Relaxed structures: NaNbO3

Biaxial strain was applied to NaNbO3 in the (100) plane. Positive strain is tensile. The atoms and the rest of the lattice relaxed, so that the only stress is the imposed one.

NaNbO3 (P4/mbm), -1% biaxial strain in the (100) plane, relaxed in PBEsol (VASP):
{"group": "Pbam", "cell": {"a": 5.422, "b": 5.51, "c": 3.914}, "sites": [["Na", "2d", 0, 0.5, 0.5], ["Nb", "2a", 0, 0, 0], ["O", "2b", 0, 0, 0.5], ["O", "4g", 0.1962, 0.6973, 0]]}

NaNbO3 (P4/mbm), -0.5% biaxial strain in the (100) plane, relaxed in PBEsol (VASP):
{"group": "Pbam", "cell": {"a": 5.449, "b": 5.492, "c": 3.933}, "sites": [["Na", "2d", 0, 0.5, 0.5], ["Nb", "2a", 0, 0, 0], ["O", "2b", 0, 0, 0.5], ["O", "4g", 0.1972, 0.6978, 0]]}

NaNbO3 (P4/mbm), +0.5% biaxial strain in the (100) plane, relaxed in PBEsol (VASP):
{"group": "Pbam", "cell": {"a": 5.459, "b": 5.504, "c": 3.973}, "sites": [["Na", "2d", 0, 0.5, 0.5], ["Nb", "2a", 0, 0, 0], ["O", "2b", 0, 0, 0.5], ["O", "4g", 0.199, 0.3005, 0]]}

NaNbO3 (P4/mbm), +1% biaxial strain in the (100) plane, relaxed in PBEsol (VASP):
{"group": "Pbam", "cell": {"a": 5.443, "b": 5.532, "c": 3.993}, "sites": [["Na", "2d", 0, 0.5, 0.5], ["Nb", "2a", 0, 0, 0], ["O", "2b", 0, 0, 0.5], ["O", "4g", 0.1998, 0.2992, 0]]}

NaNbO3 (P4/mbm), +1% biaxial strain in the (100) plane, other dimensions held, relaxed in PBEsol (VASP):
{"group": "Pbam", "cell": {"a": 5.477, "b": 5.532, "c": 3.993}, "sites": [["Na", "2d", 0, 0.5, 0.5], ["Nb", "2a", 0, 0, 0], ["O", "2b", 0, 0, 0.5], ["O", "4g", 0.2022, 0.2972, 0]]}
